Relaxed structures: WP2

In WP2, one P atom in 24 (4-fold site) was replaced by S or Ge. All runs used one cell of 36 atoms, in which the atoms and the lattice relaxed.

S substituting for P (4-fold site) in WP2 (Cmc21), 1 in 24, relaxed in PBEsol:
36
Lattice="-4.7235 -5.5719 -4.9567 4.7235 5.5646 -4.9486 4.7235 -5.5646 4.9486" pbc="T T T"
P -0.001 -0.774 -8.004
W 1.575 1.041 -7.432
P 0.003 -2.261 -6.432
P 3.146 -2.261 -6.432
P -1.579 -4.8 -5.531
P 1.575 -4.787 -5.531
P 3.145 0.779 -5.525
W 1.575 -1.04 -4.95
W 4.723 -1.045 -4.952
P -1.576 -3.311 -3.964
P 1.575 -3.303 -3.96
P 4.725 -3.311 -3.964
P 3.128 2.265 -3.953
P -1.573 -6.339 -3.056
P 1.575 -6.346 -3.061
P -0.003 -0.772 -3.055
P 3.152 -0.772 -3.055
P 6.298 -0.787 -3.052
W -0.002 -4.522 -2.478
W 3.151 -4.522 -2.478
W 1.575 1.037 -2.468
W 4.728 1.05 -2.489
P 1.575 -7.832 -1.483
P -0.011 -2.26 -1.492
P 3.16 -2.26 -1.492
P 6.298 -2.265 -1.481
P 0.005 -10.365 -0.582
P 1.575 -4.835 -0.61
P 4.727 -4.786 -0.577
W 3.149 -6.61 -0.003
W 1.575 -1.062 -0.01
W 4.723 -1.039 -0.005
W 7.873 -1.039 -0.005
S 1.575 -3.349 0.961
P 4.745 -3.3 0.995
W 3.145 -4.515 2.46

Ge substituting for P (4-fold site) in WP2 (Cmc21), 1 in 24, relaxed in PBEsol:
36
Lattice="-4.7285 -5.568 -4.9487 4.7285 5.5979 -4.9822 4.7285 -5.5979 4.9822" pbc="T T T"
P 0.005 -0.768 -8.039
W 1.576 1.055 -7.449
P -0.007 -2.252 -6.453
P 3.159 -2.252 -6.453
P 3.158 0.795 -5.558
P -1.569 -4.759 -5.539
P 1.576 -4.8 -5.538
W 1.576 -1.03 -4.969
W 4.726 -1.027 -4.963
P 1.576 -3.316 -3.965
P 3.184 2.268 -3.98
P -1.574 -3.297 -3.949
P 4.727 -3.297 -3.949
P -1.581 -6.365 -3.057
P 1.576 -6.37 -3.059
P 0.014 -0.786 -3.059
P 3.138 -0.786 -3.059
P 6.305 -0.765 -3.052
W 0.001 -4.547 -2.481
W 3.151 -4.547 -2.481
W 1.576 1.054 -2.503
W 4.7 1.011 -2.442
P 1.576 -7.84 -1.471
P 0.017 -2.259 -1.475
P 3.135 -2.259 -1.475
P 6.305 -2.261 -1.479
P -0.007 -10.357 -0.557
P 1.576 -4.815 -0.593
P 4.723 -4.803 -0.576
W 3.155 -6.624 0.019
W 1.576 -0.954 -0.02
W 4.722 -1.045 0.007
W 7.888 -1.045 0.007
P 4.697 -3.33 1.002
Ge 1.576 -3.235 1.037
W 3.181 -4.587 2.541
